Orthorhombic TaNbO4F2 from first principles

This crystal was built from TaO2F (P4/mmm) by making a 2 + 2 superlattice of Ta and Nb (110) planes.

How was it computed?
We optimised the atoms and lattice with plane-wave PBEsol in VASP, keeping the symmetry. We then ran the hybrid B3LYP (VASP) on the result. For comparison we relaxed it with the machine-learned potential SevenNet-l3i5.

Computing times, on virtual CPUs of a shared server
Method | k-points | One run
PBEsol (VASP) | 6×4×2 | 2.5 min on 2 CPUs
B3LYP (VASP) | 3×3×1 | 8.9 min on 2 CPUs
SevenNet-l3i5 | n/a | 1.1 s on 1 CPU
One run is the wall time to compute the 16-atom cell from scratch, at fixed geometry with those k-points, plus any analysis of its bands, orbitals and charges, which differs between methods.

A machine-learned potential finds that this structure, once disturbed, distorts and gains at least 10 meV per atom.

Where are the atoms?
{"space_group": "Pmma (No. 51)", "abc_angstrom": [5.454, 4.068, 10.907], "angles": [90, 90, 90], "sites": [["O", "2c", 0, 0, 0.5], ["O", "2a", 0, 0, 0], ["O", "4i", 0.0006, 0, 0.2506], ["F", "2f", 0.25, 0.5, 0.3756], ["F", "2f", 0.75, 0.5, 0.1255], ["Nb", "2e", 0.25, 0, 0.3754], ["Ta", "2e", 0.75, 0, 0.1254]]}

Ta has 2 F at 2.03 and 4 O at 1.93 Å; Nb has 2 F at 2.03 and 4 O at 1.92 to 1.93 Å.

What is known of its stability?
At 0 K, SevenNet-l3i5 finds it unstable, with imaginary vibration at the zone centre (down to 198i cm⁻¹).

What does the calculation predict?
Property | PBEsol | B3LYP | SevenNet-l3i5
Band gap (eV) | 1.17 | 2.93 | n/a
Formation energy (eV/atom) | −2.859 | n/a | −2.765
Volume per atom (Å³) | 15.12 | n/a | 15.72

In PBEsol the gap is nearly direct in this ordered cell; the valence edge is mainly O p; the conduction edge is mainly Nb d and Ta d.